Crystal record: Sn4H6Cl10Si4 (P-1)

This crystal was modelled from C4H6Cl10Si4 (P-1) by replacing C by Sn.

The geometry is from HSE06+D3 (VASP, 520 eV cutoff) under symmetry constraints. Single-point runs followed with GLLB-SC (GPAW). Values from r2SCAN+D3(BJ) (our DFT code) follow a separate relaxation.

Computing times, on virtual CPUs of a shared AMD EPYC server
Method | k-points | One run
HSE06+D3 (VASP) | 3×2×2 | not given
r2SCAN+D3(BJ) (our DFT code) | 3×2×2 | 78 s on 1 CPU
GLLB-SC (GPAW) | 3×2×2 | not given
HLE17 (VASP) | 3×2×2 | not given
HSEsol (VASP) | 2×1×1 | not given
One run is the wall time to compute the 24-atom cell from scratch, at fixed geometry with those k-points, plus any analysis of its bands, orbitals and charges, which differs between methods. Semilocal runs correct the energies, forces and stresses of HSE06+D3 (VASP) for a coarse k-mesh, and a single run's time leaves them out.

An atom moved by 1.6 Å as the cell relaxed, so its bonds may not be those that it was built with. The cell's proportions changed by 73% as it relaxed. HSE06+D3 (VASP): In tests on layered crystals, this functional mostly had a layer's own lattice within 1%, but put the layers 2 to 3% too far apart. The HSE06+D3 k-mesh is coarse, which can put its gap about 0.05 eV off.

The crystal is triclinic, P-1 (No. 2), with a = 6.998 Å, b = 9.674 Å, c = 10.168 Å, α = 89.3°, β = 75.0°, γ = 85.2°. Its sites are H 2i (0.052, 0.648, 0.4780), 2i (0.470, 0.094, 0.6473), 2i (0.315, 0.197, 0.4345); Sn 2i (0.197, 0.671, 0.5858), 2i (0.438, 0.237, 0.5521); Si 2i (0.256, 0.441, 0.7077), 2i (0.981, 0.150, 0.2286); Cl 2i (0.555, 0.518, 0.1740), 2i (0.007, 0.610, 0.1662), 2i (0.237, 0.214, 0.1071), 2i (0.790, 0.117, 0.1130), 2i (0.052, 0.964, 0.3088).

At 0 K, rVV10 in our DFT code finds no imaginary vibration at the zone centre.

Band gap (eV): HSE06+D3 gives 4.27, r2SCAN+D3(BJ) gives 3.53, GLLB-SC gives 5.30
Formation energy (eV/atom): r2SCAN+D3(BJ) gives −0.622
Volume per atom (Å³): HSE06+D3 gives 27.62, r2SCAN+D3(BJ) gives 25.18
Harmonic-mean electron mass (m_e): r2SCAN+D3(BJ) gives 1.107, GLLB-SC gives 1.975

In HSE06+D3 the valence edge is mainly Sn p and Cl p.